Relaxed structures: RuO2

One point defect at a time was put into RuO2: O vacancy; O interstitial; C interstitial. The perfect cell has 24 atoms. Its lattice was held, and the atoms relaxed.

A neutral O vacancy in RuO2 (P42/mnm), 24-atom cell, relaxed in r2SCAN:
{"group": "Imm2", "cell": {"a": 6.335, "b": 12.428, "c": 6.335}, "sites": [["O", "2a", 0, 0, 0.8137], ["O", "2b", 0, 0.5, 0.1899], ["O", "2b", 0, 0.5, 0.8035], ["O", "4d", 0, 0.2502, 0.8025], ["O", "4d", 0, 0.2509, 0.1965], ["O", "8e", 0.1933, 0.1231, 0.4967], ["O", "8e", 0.1962, 0.3758, 0.5021], ["Ru", "2a", 0, 0, 0.512], ["Ru", "2b", 0, 0.5, 0.498], ["Ru", "4d", 0, 0.1252, 0.9997], ["Ru", "4d", 0, 0.2496, 0.501], ["Ru", "4d", 0, 0.3743, 0.9973]]}

A neutral O interstitial in RuO2 (P42/mnm), 24-atom cell, relaxed in r2SCAN:
25
Lattice="4.4796 4.4796 0 4.4796 -4.4796 0 4.4796 0 -6.2142" pbc="T T T"
O 10.281 -3.098 -6.21
O 10.272 1.246 -6.193
O 7.541 3.084 -6.181
Ru 8.934 4.413 -6.177
Ru 8.801 -0.115 -6.113
O 7.044 -0.442 -5.375
Ru 6.73 -2.22 -4.719
O 8.016 -3.701 -4.617
O 5.12 -1.014 -4.568
O 9.808 -0.929 -4.615
Ru 6.678 2.194 -4.631
O 8.3 1.087 -4.535
O 5.91 -3.108 -3.093
O 7.639 -1.4 -3.062
Ru 9.029 -0.032 -3.068
O 5.776 1.27 -3.12
Ru 4.369 -0.077 -3.044
O 7.495 3.042 -3.038
O 8.071 0.703 -1.572
Ru 6.707 -2.234 -1.526
O 5.306 -0.882 -1.522
O 3.53 0.822 -1.509
Ru 6.686 2.064 -1.543
O 5.387 3.518 -1.486
O 3.514 -1.952 -0.145

A neutral C interstitial in RuO2 (P42/mnm), 24-atom cell, relaxed in r2SCAN:
{"group": "I-4", "cell": {"a": 6.335, "c": 12.428}, "sites": [["C", "2c", 0, 0.5, 0.25], ["O", "8g", 0.0376, 0.6878, 0.1942], ["O", "8g", 0.0441, 0.7472, 0.9359], ["O", "8g", 0.0656, 0.7595, 0.4406], ["O", "8g", 0.0699, 0.7465, 0.688], ["Ru", "8g", 0.2233, 0.2593, 0.6823], ["Ru", "8g", 0.2366, 0.2563, 0.4386]]}

A neutral C interstitial in RuO2 (P42/mnm), 24-atom cell, relaxed in PBEsol:
{"group": "I-4", "cell": {"a": 6.316, "c": 12.364}, "sites": [["C", "2c", 0, 0.5, 0.25], ["O", "8g", 0.0379, 0.6892, 0.1941], ["O", "8g", 0.0439, 0.7472, 0.9362], ["O", "8g", 0.0657, 0.7592, 0.4407], ["O", "8g", 0.0708, 0.7467, 0.688], ["Ru", "8g", 0.2232, 0.259, 0.6822], ["Ru", "8g", 0.2367, 0.2567, 0.4385]]}
